Relaxed structures: V5CuFe4

In V5CuFe4, every Fe atom was replaced by Co or Os. Each began in the structure of V5CuFe4, and the atoms and the lattice relaxed within its symmetry.

V5CuCo4 (P4/mmm), relaxed in r2SCAN:
{"group": "P4/mmm", "cell": {"a": 2.561, "c": 17.706}, "sites": [["Co", "2h", 0.5, 0.5, 0.0968], ["Co", "2h", 0.5, 0.5, 0.2931], ["Cu", "1d", 0.5, 0.5, 0.5], ["V", "1a", 0, 0, 0], ["V", "2g", 0, 0, 0.1951], ["V", "2g", 0, 0, 0.3899]]}

V5CuOs4 (P4/mmm), relaxed in r2SCAN:
{"group": "P4/mmm", "cell": {"a": 3.013, "c": 14.673}, "sites": [["Cu", "1d", 0.5, 0.5, 0.5], ["Os", "2h", 0.5, 0.5, 0.1025], ["Os", "2h", 0.5, 0.5, 0.308], ["V", "1a", 0, 0, 0], ["V", "2g", 0, 0, 0.203], ["V", "2g", 0, 0, 0.4053]]}

V5CuOs4 (P4/mmm), held on the lattice of V5CuFe4, relaxed in PBEsol:
{"group": "P4/mmm", "cell": {"a": 2.738, "c": 15.462}, "sites": [["Cu", "1d", 0.5, 0.5, 0.5], ["Os", "2h", 0.5, 0.5, 0.1033], ["Os", "2h", 0.5, 0.5, 0.3073], ["V", "1a", 0, 0, 0], ["V", "2g", 0, 0, 0.2042], ["V", "2g", 0, 0, 0.4055]]}

V5CuOs4 (P4/mmm), held on the lattice of V5CuFe4, relaxed in r2SCAN (doubtful: it relaxed to a cell whose proportions differ from the given one's by over 8%):
{"group": "P4/mmm", "cell": {"a": 2.964, "c": 14.694}, "sites": [["Cu", "1d", 0.5, 0.5, 0.5], ["Os", "2h", 0.5, 0.5, 0.1023], ["Os", "2h", 0.5, 0.5, 0.3076], ["V", "1a", 0, 0, 0], ["V", "2g", 0, 0, 0.2035], ["V", "2g", 0, 0, 0.4058]]}
